Relaxed structures: NbPt3

A uniaxial stress strained NbPt3 along [001]. Positive strain is tensile. The atoms and the rest of the lattice relaxed, so that the only stress is the imposed one.

NbPt3 (Pm-3m), relaxed in SOGGA (VASP):
{"group": "Pm-3m", "cell": {"a": 3.936}, "sites": [["Nb", "1a", 0, 0, 0], ["Pt", "3c", 0, 0.5, 0.5]]}

NbPt3 (Pm-3m), relaxed in r2SCAN+SOC (our DFT code):
{"group": "Pm-3m", "cell": {"a": 3.972}, "sites": [["Nb", "1a", 0, 0, 0], ["Pt", "3c", 0, 0.5, 0.5]]}

NbPt3 (Pm-3m), -1.5% uniaxial strain along [001], relaxed in r2SCAN (our DFT code):
{"group": "P4/mmm", "cell": {"a": 3.997, "c": 3.914}, "sites": [["Nb", "1a", 0, 0, 0], ["Pt", "1c", 0.5, 0.5, 0], ["Pt", "2e", 0, 0.5, 0.5]]}

NbPt3 (Pm-3m), -1.5% uniaxial strain along [001], relaxed in PBEsol (VASP):
{"group": "P4/mmm", "cell": {"a": 3.972, "c": 3.89}, "sites": [["Nb", "1a", 0, 0, 0], ["Pt", "1c", 0.5, 0.5, 0], ["Pt", "2e", 0, 0.5, 0.5]]}

NbPt3 (Pm-3m), -1.5% uniaxial strain along [001], relaxed in SOGGA (VASP):
{"group": "P4/mmm", "cell": {"a": 3.958, "c": 3.877}, "sites": [["Nb", "1a", 0, 0, 0], ["Pt", "1c", 0.5, 0.5, 0], ["Pt", "2e", 0, 0.5, 0.5]]}

NbPt3 (Pm-3m), -1.5% uniaxial strain along [001], relaxed in r2SCAN+SOC (our DFT code):
{"group": "P4/mmm", "cell": {"a": 3.996, "c": 3.912}, "sites": [["Nb", "1a", 0, 0, 0], ["Pt", "1c", 0.5, 0.5, 0], ["Pt", "2e", 0, 0.5, 0.5]]}

NbPt3 (Pm-3m), -0.75% uniaxial strain along [001], relaxed in r2SCAN (our DFT code):
{"group": "P4/mmm", "cell": {"a": 3.985, "c": 3.944}, "sites": [["Nb", "1a", 0, 0, 0], ["Pt", "1c", 0.5, 0.5, 0], ["Pt", "2e", 0, 0.5, 0.5]]}

NbPt3 (Pm-3m), -0.75% uniaxial strain along [001], relaxed in PBEsol (VASP):
{"group": "P4/mmm", "cell": {"a": 3.961, "c": 3.92}, "sites": [["Nb", "1a", 0, 0, 0], ["Pt", "1c", 0.5, 0.5, 0], ["Pt", "2e", 0, 0.5, 0.5]]}

NbPt3 (Pm-3m), -0.75% uniaxial strain along [001], relaxed in SOGGA (VASP):
{"group": "P4/mmm", "cell": {"a": 3.947, "c": 3.906}, "sites": [["Nb", "1a", 0, 0, 0], ["Pt", "1c", 0.5, 0.5, 0], ["Pt", "2e", 0, 0.5, 0.5]]}

NbPt3 (Pm-3m), -0.75% uniaxial strain along [001], relaxed in r2SCAN+SOC (our DFT code):
{"group": "P4/mmm", "cell": {"a": 3.984, "c": 3.942}, "sites": [["Nb", "1a", 0, 0, 0], ["Pt", "1c", 0.5, 0.5, 0], ["Pt", "2e", 0, 0.5, 0.5]]}

NbPt3 (Pm-3m), +0.75% uniaxial strain along [001], relaxed in r2SCAN (our DFT code):
{"group": "P4/mmm", "cell": {"a": 3.963, "c": 4.004}, "sites": [["Nb", "1a", 0, 0, 0], ["Pt", "1c", 0.5, 0.5, 0], ["Pt", "2e", 0, 0.5, 0.5]]}

NbPt3 (Pm-3m), +0.75% uniaxial strain along [001], relaxed in PBEsol (VASP):
{"group": "P4/mmm", "cell": {"a": 3.939, "c": 3.979}, "sites": [["Nb", "1a", 0, 0, 0], ["Pt", "1c", 0.5, 0.5, 0], ["Pt", "2e", 0, 0.5, 0.5]]}

NbPt3 (Pm-3m), +0.75% uniaxial strain along [001], relaxed in SOGGA (VASP):
{"group": "P4/mmm", "cell": {"a": 3.925, "c": 3.965}, "sites": [["Nb", "1a", 0, 0, 0], ["Pt", "1c", 0.5, 0.5, 0], ["Pt", "2e", 0, 0.5, 0.5]]}

NbPt3 (Pm-3m), +0.75% uniaxial strain along [001], relaxed in r2SCAN+SOC (our DFT code):
{"group": "P4/mmm", "cell": {"a": 3.961, "c": 4.002}, "sites": [["Nb", "1a", 0, 0, 0], ["Pt", "1c", 0.5, 0.5, 0], ["Pt", "2e", 0, 0.5, 0.5]]}

NbPt3 (Pm-3m), +1.5% uniaxial strain along [001], relaxed in r2SCAN (our DFT code):
{"group": "P4/mmm", "cell": {"a": 3.952, "c": 4.033}, "sites": [["Nb", "1a", 0, 0, 0], ["Pt", "1c", 0.5, 0.5, 0], ["Pt", "2e", 0, 0.5, 0.5]]}

NbPt3 (Pm-3m), +1.5% uniaxial strain along [001], relaxed in PBEsol (VASP):
{"group": "P4/mmm", "cell": {"a": 3.928, "c": 4.009}, "sites": [["Nb", "1a", 0, 0, 0], ["Pt", "1c", 0.5, 0.5, 0], ["Pt", "2e", 0, 0.5, 0.5]]}

NbPt3 (Pm-3m), +1.5% uniaxial strain along [001], relaxed in SOGGA (VASP):
{"group": "P4/mmm", "cell": {"a": 3.915, "c": 3.995}, "sites": [["Nb", "1a", 0, 0, 0], ["Pt", "1c", 0.5, 0.5, 0], ["Pt", "2e", 0, 0.5, 0.5]]}

NbPt3 (Pm-3m), +1.5% uniaxial strain along [001], relaxed in r2SCAN+SOC (our DFT code):
{"group": "P4/mmm", "cell": {"a": 3.95, "c": 4.032}, "sites": [["Nb", "1a", 0, 0, 0], ["Pt", "1c", 0.5, 0.5, 0], ["Pt", "2e", 0, 0.5, 0.5]]}

NbPt3 (Pm-3m), +1.5% uniaxial strain along [001], other dimensions held, relaxed in r2SCAN (our DFT code):
{"group": "P4/mmm", "cell": {"a": 3.974, "c": 4.033}, "sites": [["Nb", "1a", 0, 0, 0], ["Pt", "1c", 0.5, 0.5, 0], ["Pt", "2e", 0, 0.5, 0.5]]}

NbPt3 (Pm-3m), +1.5% uniaxial strain along [001], other dimensions held, relaxed in PBEsol (VASP):
{"group": "P4/mmm", "cell": {"a": 3.949, "c": 4.009}, "sites": [["Nb", "1a", 0, 0, 0], ["Pt", "1c", 0.5, 0.5, 0], ["Pt", "2e", 0, 0.5, 0.5]]}

NbPt3 (Pm-3m), +1.5% uniaxial strain along [001], other dimensions held, relaxed in SOGGA (VASP):
{"group": "P4/mmm", "cell": {"a": 3.936, "c": 3.995}, "sites": [["Nb", "1a", 0, 0, 0], ["Pt", "1c", 0.5, 0.5, 0], ["Pt", "2e", 0, 0.5, 0.5]]}

NbPt3 (Pm-3m), +1.5% uniaxial strain along [001], other dimensions held, relaxed in r2SCAN+SOC (our DFT code):
{"group": "P4/mmm", "cell": {"a": 3.972, "c": 4.032}, "sites": [["Nb", "1a", 0, 0, 0], ["Pt", "1c", 0.5, 0.5, 0], ["Pt", "2e", 0, 0.5, 0.5]]}
